Relaxed structures: Sc5AgS8

In Sc5AgS8, one S atom in 16 (next to 4 Sc) was replaced by P or Se. All runs used one cell of 28 atoms, in which the atoms and the lattice relaxed.

Sc5AgS8 (I-4m2), relaxed in r2SCAN:
{"group": "I-4m2", "cell": {"a": 7.589, "c": 10.727}, "sites": [["Ag", "2a", 0, 0, 0], ["S", "8i", 0, 0.2345, 0.6173], ["S", "8i", 0, 0.2693, 0.1346], ["Sc", "2d", 0, 0.5, 0.75], ["Sc", "8i", 0, 0.2598, 0.3701]]}

Sc5AgS8 (I-4m2), relaxed in PBEsol:
{"group": "I-4m2", "cell": {"a": 7.508, "c": 10.605}, "sites": [["Ag", "2a", 0, 0, 0], ["S", "8i", 0, 0.2338, 0.6171], ["S", "8i", 0, 0.2676, 0.1336], ["Sc", "2d", 0, 0.5, 0.75], ["Sc", "8i", 0, 0.2598, 0.3702]]}

Sc5AgS8 (I-4m2), relaxed in r2SCAN+rVV10+SOC:
{"group": "I-4m2", "cell": {"a": 7.561, "c": 10.687}, "sites": [["Ag", "2a", 0, 0, 0], ["S", "8i", 0, 0.2344, 0.6173], ["S", "8i", 0, 0.2686, 0.1342], ["Sc", "2d", 0, 0.5, 0.75], ["Sc", "8i", 0, 0.2597, 0.3702]]}

Sc5AgS8 (I-4m2), relaxed in HSE06:
{"group": "I-4m2", "cell": {"a": 7.59, "c": 10.731}, "sites": [["Ag", "2a", 0, 0, 0], ["S", "8i", 0, 0.2342, 0.6172], ["S", "8i", 0, 0.2704, 0.1351], ["Sc", "2d", 0, 0.5, 0.75], ["Sc", "8i", 0, 0.26, 0.37]]}

P substituting for S (next to 4 Sc) in Sc5AgS8 (I-4m2), 1 in 16, relaxed in r2SCAN:
28
Lattice="-0.0198 5.3817 -5.3817 0 5.3154 5.3154 10.8251 -0.0197 0.0197" pbc="T T T"
Ag 10.791 5.36 -5.36
S 4.168 4.11 -4.11
S 6.667 6.607 -4.1
Sc 6.814 3.959 -3.959
Sc 4.013 6.722 -4.012
S 9.347 3.913 -3.913
Sc 2.648 2.724 -2.724
Sc 8.115 8.017 -2.702
S 3.911 6.783 -1.468
Sc 6.807 1.364 -1.364
S 9.366 1.424 -1.424
S 6.877 3.909 -1.431
Sc 9.406 3.949 -1.38
Sc 1.367 6.743 -1.427
Sc 4.013 9.328 -1.406
P 4.142 1.299 -1.299
S 1.218 4.119 -1.273
S 9.546 6.597 -1.282
S 6.667 9.415 -1.292
Ag 5.38 5.363 -0.047
S 1.218 6.588 1.196
S 9.567 4.055 1.26
S 1.484 1.421 1.42
S 3.941 3.913 1.402
Sc 1.407 3.957 1.358
S 6.877 6.746 1.406
Sc 9.406 6.696 1.367
S 1.484 3.896 3.894

P substituting for S (next to 4 Sc) in Sc5AgS8 (I-4m2), 1 in 16, relaxed in PBEsol:
28
Lattice="-0.0243 5.3154 -5.3154 0 5.2505 5.2505 10.731 -0.0241 0.0241" pbc="T T T"
Ag 10.694 5.287 -5.287
S 4.135 4.056 -4.056
S 6.597 6.519 -4.045
Sc 3.976 6.638 -3.963
Sc 6.75 3.904 -3.904
S 9.264 3.872 -3.872
Sc 2.615 2.688 -2.688
Sc 8.04 7.914 -2.663
S 9.29 1.389 -1.389
S 6.807 3.866 -1.396
Sc 9.319 3.895 -1.358
Sc 1.35 6.665 -1.415
S 3.877 6.688 -1.438
Sc 3.976 9.214 -1.387
P 4.115 1.283 -1.283
Sc 6.752 1.338 -1.338
S 1.195 4.073 -1.256
S 9.465 6.511 -1.26
S 6.597 9.295 -1.269
Ag 5.332 5.299 -0.048
S 9.492 4.001 1.249
S 1.195 6.507 1.178
Sc 1.395 3.909 1.342
S 1.471 1.393 1.385
S 3.914 3.877 1.373
S 6.807 6.646 1.385
Sc 9.319 6.608 1.355
S 1.471 3.865 3.857

P substituting for S (next to 4 Sc) in Sc5AgS8 (I-4m2), 1 in 16, relaxed in r2SCAN+rVV10+SOC:
28
Lattice="-0.0201 5.3588 -5.3588 0 5.2962 5.2962 10.7935 -0.02 0.02" pbc="T T T"
Ag 10.761 5.337 -5.337
S 4.157 4.091 -4.091
S 6.646 6.58 -4.08
Sc 4.002 6.694 -3.995
Sc 6.792 3.943 -3.943
S 9.321 3.901 -3.901
Sc 2.638 2.712 -2.712
Sc 8.092 7.985 -2.688
S 3.9 6.751 -1.455
Sc 6.785 1.357 -1.357
S 9.34 1.413 -1.413
S 6.855 3.898 -1.419
Sc 9.379 3.932 -1.373
Sc 1.361 6.716 -1.42
Sc 4.002 9.291 -1.397
P 4.129 1.294 -1.294
S 1.212 4.102 -1.266
S 9.519 6.57 -1.274
S 6.646 9.377 -1.284
Ag 5.365 5.343 -0.046
S 1.212 6.562 1.194
S 9.542 4.039 1.258
S 1.478 1.411 1.41
Sc 1.402 3.942 1.354
S 3.933 3.902 1.394
S 6.855 6.715 1.398
Sc 9.379 6.669 1.364
S 1.478 3.886 3.885

P substituting for S (next to 4 Sc) in Sc5AgS8 (I-4m2), 1 in 16, relaxed in HSE06:
28
Lattice="-0.0212 5.3922 -5.3922 0 5.3137 5.3137 10.8211 -0.0211 0.0211" pbc="T T T"
S 4.166 4.118 -4.118
S 6.661 6.613 -4.113
Sc 6.817 3.962 -3.962
Sc 4.004 6.722 -4.002
S 9.341 3.911 -3.911
Sc 2.637 2.736 -2.736
Sc 8.11 8.028 -2.714
S 3.903 6.795 -1.481
Sc 6.817 1.369 -1.369
S 9.36 1.437 -1.437
S 6.879 3.904 -1.444
Sc 9.4 3.954 -1.388
Sc 1.361 6.757 -1.443
Sc 4.004 9.316 -1.408
P 4.142 1.308 -1.308
S 1.217 4.131 -1.276
S 9.539 6.603 -1.289
S 6.661 9.427 -1.299
Ag 10.798 -0.021 0.021
Ag 5.379 5.359 -0.046
S 1.217 6.589 1.183
S 9.565 4.059 1.255
S 1.491 1.429 1.425
S 3.94 3.905 1.409
Sc 1.407 3.954 1.359
Sc 9.4 6.701 1.36
S 6.879 6.757 1.41
S 1.491 3.889 3.884

Se substituting for S (next to 4 Sc) in Sc5AgS8 (I-4m2), 1 in 16, relaxed in r2SCAN:
28
Lattice="0.0109 5.3766 -5.3766 0 5.3876 5.3876 10.7598 0.0109 -0.0109" pbc="T T T"
Ag 0.026 5.371 -5.371
S 4.15 4.138 -4.138
S 6.66 6.644 -4.12
Sc 6.803 3.987 -3.987
S 9.33 3.936 -3.936
S 1.462 6.82 -3.912
Sc 4 6.776 -3.939
Sc 2.598 2.789 -2.789
S 9.345 1.463 -1.463
S 6.847 3.936 -1.456
Sc 6.83 1.403 -1.403
Sc 9.368 3.998 -1.401
Sc 1.391 6.775 -1.387
S 3.933 6.805 -1.417
S 1.462 9.3 -1.433
Sc 4 9.327 -1.388
Se 4.077 1.315 -1.315
S 9.496 6.655 -1.267
S 6.66 9.508 -1.257
S 1.246 4.135 -1.237
Ag 5.404 5.359 0.028
S 9.5 4.128 1.259
S 1.246 6.625 1.253
Sc 1.398 3.972 1.416
Sc 9.368 6.789 1.389
S 3.929 3.924 1.464
S 6.847 6.843 1.451
Sc 8.065 2.706 2.682

Se substituting for S (next to 4 Sc) in Sc5AgS8 (I-4m2), 1 in 16, relaxed in PBEsol:
28
Lattice="0.0162 5.3148 -5.3148 0 5.3315 5.3315 10.6373 0.0162 -0.0162" pbc="T T T"
Ag 0.034 5.306 -5.306
S 4.12 4.099 -4.099
Sc 6.734 3.946 -3.946
S 9.242 3.902 -3.902
S 1.444 6.73 -3.873
Sc 3.962 6.703 -3.895
Sc 2.557 2.776 -2.776
Sc 6.751 1.391 -1.391
S 9.25 1.44 -1.44
S 6.76 3.906 -1.433
Sc 9.264 3.957 -1.386
Sc 1.382 6.697 -1.366
S 3.904 6.722 -1.391
S 1.444 9.205 -1.398
Sc 3.962 9.226 -1.371
Se 4.023 1.309 -1.309
S 9.394 6.583 -1.251
S 1.232 4.089 -1.208
Ag 5.347 5.303 0.029
S 6.571 1.255 1.233
S 9.395 4.09 1.242
S 1.232 6.54 1.242
Sc 1.382 3.925 1.407
S 3.895 3.894 1.438
Sc 9.264 6.717 1.375
S 6.76 6.764 1.425
Sc 7.97 2.682 2.65
S 6.571 4.099 4.076

Se substituting for S (next to 4 Sc) in Sc5AgS8 (I-4m2), 1 in 16, relaxed in r2SCAN+rVV10+SOC:
28
Lattice="0.0132 5.3552 -5.3552 0 5.3685 5.3685 10.7185 0.0132 -0.0132" pbc="T T T"
Ag 0.029 5.349 -5.349
S 4.14 4.123 -4.123
Sc 6.779 3.974 -3.974
S 9.301 3.925 -3.925
S 1.456 6.788 -3.898
Sc 3.988 6.75 -3.925
Sc 2.585 2.784 -2.784
S 9.313 1.455 -1.455
Sc 6.801 1.399 -1.399
S 6.818 3.928 -1.448
Sc 9.334 3.985 -1.396
Sc 1.389 6.747 -1.378
S 3.925 6.776 -1.407
S 1.456 9.267 -1.42
Sc 3.988 9.294 -1.382
Se 4.058 1.313 -1.313
S 9.462 6.631 -1.263
S 1.242 4.117 -1.228
Ag 5.386 5.339 0.03
S 6.623 1.265 1.248
S 9.464 4.115 1.254
S 1.242 6.596 1.251
Sc 1.392 3.956 1.412
S 6.818 6.817 1.441
Sc 9.334 6.764 1.383
S 3.918 3.914 1.454
Sc 8.033 2.698 2.67
S 6.623 4.12 4.103

Se substituting for S (next to 4 Sc) in Sc5AgS8 (I-4m2), 1 in 16, relaxed in HSE06:
28
Lattice="0.0084 5.3784 -5.3784 0 5.3869 5.3869 10.7671 0.0084 -0.0084" pbc="T T T"
Ag 0.022 5.374 -5.374
S 4.15 4.139 -4.139
S 6.66 6.642 -4.12
Sc 6.805 3.984 -3.984
S 9.327 3.929 -3.929
S 1.467 6.829 -3.909
Sc 3.998 6.778 -3.939
Sc 2.6 2.787 -2.787
S 9.347 1.468 -1.468
S 6.857 3.928 -1.46
Sc 6.838 1.401 -1.401
Sc 9.372 3.997 -1.402
Sc 1.39 6.778 -1.391
S 3.925 6.811 -1.424
S 1.467 9.296 -1.442
Sc 3.998 9.325 -1.391
Se 4.085 1.31 -1.31
S 9.502 6.653 -1.266
S 6.66 9.507 -1.255
S 1.243 4.138 -1.24
Ag 5.405 5.36 0.027
S 1.243 6.627 1.249
S 9.509 4.128 1.259
Sc 1.401 3.972 1.415
Sc 9.372 6.789 1.39
S 3.926 3.917 1.47
S 6.857 6.846 1.459
Sc 8.072 2.704 2.683
